Relaxed structures: Rb2AlGaS4

In Rb2AlGaS4, every Rb atom was replaced by Na, K or Cs. Each began in the structure of Rb2AlGaS4, and the atoms and the lattice relaxed within its symmetry.

Rb2AlGaS4 (C2), relaxed in LDA (VASP):
{"group": "C2", "cell": {"a": 11.881, "b": 6.918, "c": 5.828, "beta": 98.33}, "sites": [["Al", "2b", 0, 0.6064, 0.5], ["Ga", "2a", 0, 0.6053, 0], ["Rb", "4c", 0.1755, 0.9931, 0.7901], ["S", "4c", 0.1011, 0.7891, 0.2816], ["S", "4c", 0.111, 0.4457, 0.7812]]}

Rb2AlGaS4 (C2), relaxed in r2SCAN (VASP):
{"group": "C2", "cell": {"a": 12.35, "b": 7.19, "c": 5.89, "beta": 98.18}, "sites": [["Al", "2b", 0, 0.606, 0.5], ["Ga", "2a", 0, 0.6046, 0], ["Rb", "4c", 0.1758, 0.9988, 0.7904], ["S", "4c", 0.0973, 0.7818, 0.2818], ["S", "4c", 0.1055, 0.4479, 0.7786]]}

Na2AlGaS4 (C2), relaxed in LDA (SIESTA):
{"group": "C2", "cell": {"a": 12.743, "b": 4.247, "c": 6.059, "beta": 103.7}, "sites": [["Al", "2b", 0, 0.3475, 0.5], ["Ga", "2a", 0, 0.3592, 0], ["Na", "4c", 0.2479, 0.103, 0.2478], ["S", "4c", 0.1097, 0.5973, 0.3101], ["S", "4c", 0.1106, 0.1125, 0.8044]]}

K2AlGaS4 (C2), relaxed in PBEsol (GPAW):
{"group": "C2", "cell": {"a": 11.907, "b": 7.006, "c": 5.909, "beta": 103.68}, "sites": [["Al", "2b", 0, 0.3951, 0.5], ["Ga", "2a", 0, 0.3993, 0], ["K", "4c", 0.1656, 0.9929, 0.2827], ["S", "4c", 0.1036, 0.2148, 0.7959], ["S", "4c", 0.1113, 0.5613, 0.3101]]}

K2AlGaS4 (C2), relaxed in r2SCAN (VASP):
{"group": "C2", "cell": {"a": 12.116, "b": 7.012, "c": 5.893, "beta": 103.21}, "sites": [["Al", "2b", 0, 0.3944, 0.5], ["Ga", "2a", 0, 0.3983, 0], ["K", "4c", 0.1676, 0.9947, 0.2868], ["S", "4c", 0.1011, 0.216, 0.7947], ["S", "4c", 0.108, 0.5591, 0.3064]]}

K2AlGaS4 (C2), relaxed in LDA (SIESTA):
{"group": "C2", "cell": {"a": 11.596, "b": 6.665, "c": 5.876, "beta": 102.29}, "sites": [["Al", "2b", 0, 0.3928, 0.5], ["Ga", "2a", 0, 0.3979, 0], ["K", "4c", 0.1695, 0.0053, 0.2811], ["S", "4c", 0.1061, 0.2051, 0.7923], ["S", "4c", 0.1159, 0.5605, 0.3045]]}

Cs2AlGaS4 (C2), relaxed in PBEsol (GPAW):
{"group": "C2", "cell": {"a": 12.48, "b": 7.382, "c": 5.921, "beta": 95.13}, "sites": [["Al", "2b", 0, 0.6071, 0.5], ["Cs", "4c", 0.1791, 0.9949, 0.7804], ["Ga", "2a", 0, 0.605, 0], ["S", "4c", 0.0954, 0.7806, 0.2716], ["S", "4c", 0.1054, 0.4523, 0.7651]]}

Cs2AlGaS4 (C2), relaxed in LDA (VASP):
{"group": "C2", "cell": {"a": 12.194, "b": 7.107, "c": 5.832, "beta": 92.98}, "sites": [["Al", "2b", 0, 0.6086, 0.5], ["Cs", "4c", 0.1865, 0.9854, 0.7693], ["Ga", "2a", 0, 0.6075, 0], ["S", "4c", 0.0948, 0.7895, 0.2622], ["S", "4c", 0.1075, 0.4508, 0.7594]]}

K2AlGaS4 (C2), held on the lattice of Rb2AlGaS4, relaxed in PBEsol (GPAW):
{"group": "C2", "cell": {"a": 12.205, "b": 6.994, "c": 5.869, "beta": 90.26}, "sites": [["Al", "2b", 0, 0.6046, 0.5], ["Ga", "2a", 0, 0.6013, 0], ["K", "4c", 0.1748, 0.0014, 0.7592], ["S", "4c", 0.0991, 0.7869, 0.2544], ["S", "4c", 0.109, 0.4426, 0.7458]]}

K2AlGaS4 (C2), held on the lattice of Rb2AlGaS4, relaxed in r2SCAN (VASP):
{"group": "C2", "cell": {"a": 12.345, "b": 7.189, "c": 5.89, "beta": 98.13}, "sites": [["Al", "2b", 0, 0.6033, 0.5], ["Ga", "2a", 0, 0.6028, 0], ["K", "4c", 0.1735, 0.0061, 0.7952], ["S", "4c", 0.0978, 0.7798, 0.2827], ["S", "4c", 0.106, 0.4448, 0.78]]}

K2AlGaS4 (C2), held on the lattice of Rb2AlGaS4, relaxed in LDA (SIESTA):
{"group": "C2", "cell": {"a": 11.833, "b": 6.842, "c": 5.857, "beta": 97.46}, "sites": [["Al", "2b", 0, 0.6047, 0.5], ["Ga", "2a", 0, 0.6019, 0], ["K", "4c", 0.1727, 0.9965, 0.7919], ["S", "4c", 0.1026, 0.7905, 0.2798], ["S", "4c", 0.1145, 0.4435, 0.7786]]}
